Relaxed structures: Sc2AsSe

In Sc2AsSe, every As atom was replaced by P or Sb. Each began in the structure of Sc2AsSe, and the atoms and the lattice relaxed within its symmetry.

Sc2AsSe (P4/mmm), relaxed in PBEsol (VASP):
{"group": "P4/mmm", "cell": {"a": 3.825, "c": 5.4}, "sites": [["As", "1b", 0, 0, 0.5], ["Sc", "1a", 0, 0, 0], ["Sc", "1d", 0.5, 0.5, 0.5], ["Se", "1c", 0.5, 0.5, 0]]}

Sc2AsSe (P4/mmm), relaxed in LDA (GPAW):
{"group": "P4/mmm", "cell": {"a": 3.781, "c": 5.337}, "sites": [["As", "1b", 0, 0, 0.5], ["Sc", "1a", 0, 0, 0], ["Sc", "1d", 0.5, 0.5, 0.5], ["Se", "1c", 0.5, 0.5, 0]]}

Sc2AsSe (P4/mmm), relaxed in TPSS (VASP):
{"group": "P4/mmm", "cell": {"a": 3.867, "c": 5.46}, "sites": [["As", "1b", 0, 0, 0.5], ["Sc", "1a", 0, 0, 0], ["Sc", "1d", 0.5, 0.5, 0.5], ["Se", "1c", 0.5, 0.5, 0]]}

Sc2AsSe (P4/mmm), relaxed in TM (VASP):
{"group": "P4/mmm", "cell": {"a": 3.844, "c": 5.435}, "sites": [["As", "1b", 0, 0, 0.5], ["Sc", "1a", 0, 0, 0], ["Sc", "1d", 0.5, 0.5, 0.5], ["Se", "1c", 0.5, 0.5, 0]]}

Sc2AsSe (P4/mmm), relaxed in HSE06 (VASP):
{"group": "P4/mmm", "cell": {"a": 3.856, "c": 5.434}, "sites": [["As", "1b", 0, 0, 0.5], ["Sc", "1a", 0, 0, 0], ["Sc", "1d", 0.5, 0.5, 0.5], ["Se", "1c", 0.5, 0.5, 0]]}

Sc2PSe (P4/mmm), relaxed in PBEsol (VASP):
{"group": "P4/mmm", "cell": {"a": 3.765, "c": 5.314}, "sites": [["P", "1b", 0, 0, 0.5], ["Sc", "1a", 0, 0, 0], ["Sc", "1d", 0.5, 0.5, 0.5], ["Se", "1c", 0.5, 0.5, 0]]}

Sc2PSe (P4/mmm), relaxed in LDA (GPAW):
{"group": "P4/mmm", "cell": {"a": 3.725, "c": 5.257}, "sites": [["P", "1b", 0, 0, 0.5], ["Sc", "1a", 0, 0, 0], ["Sc", "1d", 0.5, 0.5, 0.5], ["Se", "1c", 0.5, 0.5, 0]]}

Sc2PSe (P4/mmm), relaxed in TPSS (VASP):
{"group": "P4/mmm", "cell": {"a": 3.807, "c": 5.373}, "sites": [["P", "1b", 0, 0, 0.5], ["Sc", "1a", 0, 0, 0], ["Sc", "1d", 0.5, 0.5, 0.5], ["Se", "1c", 0.5, 0.5, 0]]}

Sc2PSe (P4/mmm), relaxed in TM (VASP):
{"group": "P4/mmm", "cell": {"a": 3.787, "c": 5.346}, "sites": [["P", "1b", 0, 0, 0.5], ["Sc", "1a", 0, 0, 0], ["Sc", "1d", 0.5, 0.5, 0.5], ["Se", "1c", 0.5, 0.5, 0]]}

Sc2PSe (P4/mmm), relaxed in HSE06 (VASP):
{"group": "P4/mmm", "cell": {"a": 3.797, "c": 5.347}, "sites": [["P", "1b", 0, 0, 0.5], ["Sc", "1a", 0, 0, 0], ["Sc", "1d", 0.5, 0.5, 0.5], ["Se", "1c", 0.5, 0.5, 0]]}

Sc2SbSe (P4/mmm), relaxed in PBEsol (VASP):
{"group": "P4/mmm", "cell": {"a": 3.979, "c": 5.627}, "sites": [["Sb", "1b", 0, 0, 0.5], ["Sc", "1a", 0, 0, 0], ["Sc", "1d", 0.5, 0.5, 0.5], ["Se", "1c", 0.5, 0.5, 0]]}

Sc2SbSe (P4/mmm), relaxed in LDA (GPAW):
{"group": "P4/mmm", "cell": {"a": 3.929, "c": 5.556}, "sites": [["Sb", "1b", 0, 0, 0.5], ["Sc", "1a", 0, 0, 0], ["Sc", "1d", 0.5, 0.5, 0.5], ["Se", "1c", 0.5, 0.5, 0]]}

Sc2SbSe (P4/mmm), relaxed in TPSS (VASP):
{"group": "P4/mmm", "cell": {"a": 4.023, "c": 5.688}, "sites": [["Sb", "1b", 0, 0, 0.5], ["Sc", "1a", 0, 0, 0], ["Sc", "1d", 0.5, 0.5, 0.5], ["Se", "1c", 0.5, 0.5, 0]]}

Sc2SbSe (P4/mmm), relaxed in TM (VASP):
{"group": "P4/mmm", "cell": {"a": 3.997, "c": 5.654}, "sites": [["Sb", "1b", 0, 0, 0.5], ["Sc", "1a", 0, 0, 0], ["Sc", "1d", 0.5, 0.5, 0.5], ["Se", "1c", 0.5, 0.5, 0]]}

Sc2SbSe (P4/mmm), relaxed in HSE06 (VASP):
{"group": "P4/mmm", "cell": {"a": 4.015, "c": 5.667}, "sites": [["Sb", "1b", 0, 0, 0.5], ["Sc", "1a", 0, 0, 0], ["Sc", "1d", 0.5, 0.5, 0.5], ["Se", "1c", 0.5, 0.5, 0]]}

Sc2SbSe (P4/mmm), held on the lattice of Sc2AsSe, relaxed in r2SCAN (VASP):
{"group": "P4/mmm", "cell": {"a": 3.87, "c": 5.466}, "sites": [["Sb", "1b", 0, 0, 0.5], ["Sc", "1a", 0, 0, 0], ["Sc", "1d", 0.5, 0.5, 0.5], ["Se", "1c", 0.5, 0.5, 0]]}

Sc2SbSe (P4/mmm), held on the lattice of Sc2AsSe, relaxed in PBEsol (VASP):
{"group": "P4/mmm", "cell": {"a": 3.825, "c": 5.4}, "sites": [["Sb", "1b", 0, 0, 0.5], ["Sc", "1a", 0, 0, 0], ["Sc", "1d", 0.5, 0.5, 0.5], ["Se", "1c", 0.5, 0.5, 0]]}

Sc2SbSe (P4/mmm), held on the lattice of Sc2AsSe, relaxed in LDA (GPAW):
{"group": "P4/mmm", "cell": {"a": 3.781, "c": 5.337}, "sites": [["Sb", "1b", 0, 0, 0.5], ["Sc", "1a", 0, 0, 0], ["Sc", "1d", 0.5, 0.5, 0.5], ["Se", "1c", 0.5, 0.5, 0]]}

Sc2SbSe (P4/mmm), held on the lattice of Sc2AsSe, relaxed in TPSS (VASP):
{"group": "P4/mmm", "cell": {"a": 3.867, "c": 5.459}, "sites": [["Sb", "1b", 0, 0, 0.5], ["Sc", "1a", 0, 0, 0], ["Sc", "1d", 0.5, 0.5, 0.5], ["Se", "1c", 0.5, 0.5, 0]]}

Sc2SbSe (P4/mmm), held on the lattice of Sc2AsSe, relaxed in TM (VASP):
{"group": "P4/mmm", "cell": {"a": 3.845, "c": 5.435}, "sites": [["Sb", "1b", 0, 0, 0.5], ["Sc", "1a", 0, 0, 0], ["Sc", "1d", 0.5, 0.5, 0.5], ["Se", "1c", 0.5, 0.5, 0]]}

Sc2SbSe (P4/mmm), held on the lattice of Sc2AsSe, relaxed in HSE06 (VASP):
{"group": "P4/mmm", "cell": {"a": 3.856, "c": 5.434}, "sites": [["Sb", "1b", 0, 0, 0.5], ["Sc", "1a", 0, 0, 0], ["Sc", "1d", 0.5, 0.5, 0.5], ["Se", "1c", 0.5, 0.5, 0]]}
